CdSnGe2O4 (Cm)

CdSnGe2O4 was derived from MgSnGe2O4 (Cm; itself made from SnO by substitution) by replacing Mg by Cd.

Method
Structure relaxed by rev-vdW-DF2 in the program VASP. Also run on that structure: the hybrid HSE06@PBE (GPAW) and r2SCAN+rVV10 (VASP).

Computing times, on virtual CPUs of a shared server
Method | k-points | One run
rev-vdW-DF2 (VASP) | 8×8×2 | not given
r2SCAN+rVV10 (VASP) | 8×8×2 | not given
HSE06@PBE (GPAW) | 4×4×1 | 64 s on 2 CPUs
One run is the wall time to compute the 8-atom cell from scratch, at fixed geometry with those k-points, plus any analysis of its bands, orbitals and charges, which differs between methods.

A machine-learned potential finds that this structure, once disturbed, distorts and gains at least 77 meV per atom. The HSE06@PBE k-mesh misses a band edge, which was reached by a step of 0.47 eV along the rev-vdW-DF2 bands. In rev-vdW-DF2, the conduction edge lies off the points of symmetry and was only roughly located, which at times puts the electron mass 10% or more off.

Properties
Property | Method and value
Band gap (eV) | rev-vdW-DF2 gives 1.03, HSE06@PBE gives 1.69, r2SCAN+rVV10 gives 1.21
Formation energy (eV/atom) | rev-vdW-DF2 gives −1.197
Volume per atom (Å³) | rev-vdW-DF2 gives 14.67
Harmonic-mean electron mass (m_e) | rev-vdW-DF2 gives 0.401

In rev-vdW-DF2 the gap is indirect. Local-orbital LDA in the program SIESTA disagrees on the volume per atom, giving 13.64 Å³.

Structure
data_CdSnGe2O4
_symmetry_space_group_name_H-M 'Cm'
_symmetry_Int_Tables_number 8
_cell_length_a 4.895
_cell_length_b 4.581
_cell_length_c 10.59
_cell_angle_alpha 90
_cell_angle_beta 98.83
_cell_angle_gamma 90
loop_
_atom_site_label
_atom_site_fract_x
_atom_site_fract_y
_atom_site_fract_z
O1 0.2761 0 0.0261
O2 0.694 0 0.5316
O3 0.8691 0 0.1668
O4 0.1869 0 0.6956
Cd1 0.6645 0 0.7437
Ge1 0.8872 0 0.9925
Ge2 0.0719 0 0.5139
Sn1 0.3503 0 0.2466

Cd has 1 Ge at 2.69 and 5 O at 2.27 to 2.68 Å; Sn has 5 O at 2.31 to 2.80 Å.